Computed properties of AuCoAs (P-62m)

The starting structure is that of Pd2As (P-62m), with Pd replaced by equal parts of Co and Au in one ordered arrangement.

Method
The geometry is from PBEsol (GPAW, 650 eV cutoff) under symmetry constraints. Single-point runs followed with r2SCAN (VASP). Values from the machine-learned potential SevenNet-0 follow a separate relaxation.

Computing times, on virtual CPUs of a shared server
Method | k-points | One run
PBEsol (GPAW) | 5×5×11 | 2.1 min on 6 CPUs
r2SCAN (VASP) | 5×5×11 | not given
SevenNet-0 | n/a | under 1 s on 1 CPU
One run is the wall time to compute the 9-atom cell from scratch, at fixed geometry with those k-points, plus any analysis of its bands, orbitals and charges, which differs between methods.

A machine-learned potential finds that this structure, once disturbed, distorts and gains at least 251 meV per atom. The density of states is a broadened average over interpolated bands, and can be 20% or more from the value at the Fermi level itself. Bulk AuCoAs was computed with parallel spins. At its relaxed geometry under PBEsol, one antiparallel start ends within 15 meV per magnetic atom, so the true order is left open. A review of the runs doubts the spin moment per atom and density of states from r2SCAN (VASP), as the run may have ended in a false, metastable or unconverged electronic or spin state.

Structure
data_AuCoAs
_symmetry_space_group_name_H-M 'P-62m'
_symmetry_Int_Tables_number 189
_cell_length_a 7.263
_cell_length_b 7.263
_cell_length_c 2.946
_cell_angle_alpha 90
_cell_angle_beta 90
_cell_angle_gamma 120
loop_
_atom_site_label
_atom_site_fract_x
_atom_site_fract_y
_atom_site_fract_z
Co1 0 0.653 0.5
As1 0.3333 0.6667 0
As2 0 0 0.5
Au1 0 0.3117 0

Properties
Formation energy (eV/atom): PBEsol gives 0.364, SevenNet-0 gives 0.354
Spin moment per atom (μB): PBEsol gives 0.29, r2SCAN gives 0.52
Volume per atom (Å³): PBEsol gives 14.95, SevenNet-0 gives 16.02
Density of states at E_F (states/eV per atom): PBEsol gives 0.99, r2SCAN gives 0.78

It has no band gap in PBEsol, and the states at the Fermi level are mainly Co d.

Stability
At 0 K, SevenNet-0 finds it unstable, with imaginary vibration at the zone centre (down to 94i cm⁻¹). In PBEsol it is unstable against its elements.